Relaxed structures: Pt5Se4

Biaxial strain was applied to Pt5Se4 in the (001) plane. Positive strain is tensile. The atoms and the rest of the lattice relaxed, so that the only stress is the imposed one.

Pt5Se4 (P21/c), -1.5% biaxial strain in the (001) plane, relaxed in r2SCAN (VASP):
{"group": "P2_1/c", "cell": {"a": 6.515, "b": 4.588, "c": 11.363, "beta": 101.17}, "sites": [["Pt", "2a", 0, 0, 0], ["Pt", "4e", 0.2232, 0.1628, 0.6725], ["Pt", "4e", 0.3317, 0.6666, 0.0023], ["Se", "4e", 0.0899, 0.1367, 0.3616], ["Se", "4e", 0.4836, 0.5369, 0.3559]]}

Pt5Se4 (P21/c), -1.5% biaxial strain in the (001) plane, relaxed in PBEsol (VASP):
{"group": "P2_1/c", "cell": {"a": 6.476, "b": 4.557, "c": 11.25, "beta": 101.01}, "sites": [["Pt", "2a", 0, 0, 0], ["Pt", "4e", 0.2234, 0.1644, 0.6738], ["Pt", "4e", 0.3316, 0.6654, 0.0024], ["Se", "4e", 0.0903, 0.1371, 0.3611], ["Se", "4e", 0.4825, 0.5352, 0.3558]]}

Pt5Se4 (P21/c), -3% biaxial strain in the (001) plane, relaxed in r2SCAN (VASP):
{"group": "P2_1/c", "cell": {"a": 6.416, "b": 4.518, "c": 11.522, "beta": 100.78}, "sites": [["Pt", "2a", 0, 0, 0], ["Pt", "4e", 0.2235, 0.1641, 0.6723], ["Pt", "4e", 0.3318, 0.6651, 0.0026], ["Se", "4e", 0.0912, 0.1378, 0.3613], ["Se", "4e", 0.481, 0.5342, 0.356]]}

Pt5Se4 (P21/c), -3% biaxial strain in the (001) plane, relaxed in PBEsol (VASP):
{"group": "P2_1/c", "cell": {"a": 6.377, "b": 4.488, "c": 11.414, "beta": 100.6}, "sites": [["Pt", "2a", 0, 0, 0], ["Pt", "4e", 0.2236, 0.1658, 0.6736], ["Pt", "4e", 0.3315, 0.6637, 0.0026], ["Se", "4e", 0.0915, 0.1384, 0.3607], ["Se", "4e", 0.4799, 0.5321, 0.356]]}

Pt5Se4 (P21/c), -4.5% biaxial strain in the (001) plane, relaxed in r2SCAN (VASP):
{"group": "P2_1/c", "cell": {"a": 6.317, "b": 4.448, "c": 11.688, "beta": 100.45}, "sites": [["Pt", "2a", 0, 0, 0], ["Pt", "4e", 0.2239, 0.1653, 0.672], ["Pt", "4e", 0.3317, 0.6637, 0.0028], ["Se", "4e", 0.0926, 0.1392, 0.3611], ["Se", "4e", 0.4781, 0.5315, 0.3562]]}

Pt5Se4 (P21/c), -4.5% biaxial strain in the (001) plane, relaxed in PBEsol (VASP):
{"group": "P2_1/c", "cell": {"a": 6.278, "b": 4.418, "c": 11.583, "beta": 100.28}, "sites": [["Pt", "2a", 0, 0, 0], ["Pt", "4e", 0.224, 0.1672, 0.6734], ["Pt", "4e", 0.3312, 0.662, 0.0029], ["Se", "4e", 0.0928, 0.14, 0.3604], ["Se", "4e", 0.4769, 0.5293, 0.3562]]}

Pt5Se4 (P21/c), -4.5% biaxial strain in the (001) plane, other dimensions held, relaxed in r2SCAN (VASP):
{"group": "P2_1/c", "cell": {"a": 6.317, "b": 4.448, "c": 11.191, "beta": 101.09}, "sites": [["Pt", "2a", 0, 0, 0], ["Pt", "4e", 0.2231, 0.1638, 0.6743], ["Pt", "4e", 0.332, 0.6646, 0.0026], ["Se", "4e", 0.0921, 0.1395, 0.3594], ["Se", "4e", 0.4803, 0.5351, 0.3547]]}

Pt5Se4 (P21/c), -4.5% biaxial strain in the (001) plane, other dimensions held, relaxed in PBEsol (VASP):
{"group": "P2_1/c", "cell": {"a": 6.278, "b": 4.418, "c": 11.074, "beta": 100.95}, "sites": [["Pt", "2a", 0, 0, 0], ["Pt", "4e", 0.2231, 0.1653, 0.6748], ["Pt", "4e", 0.3318, 0.6636, 0.0026], ["Se", "4e", 0.0923, 0.1399, 0.3589], ["Se", "4e", 0.4792, 0.5333, 0.3546]]}
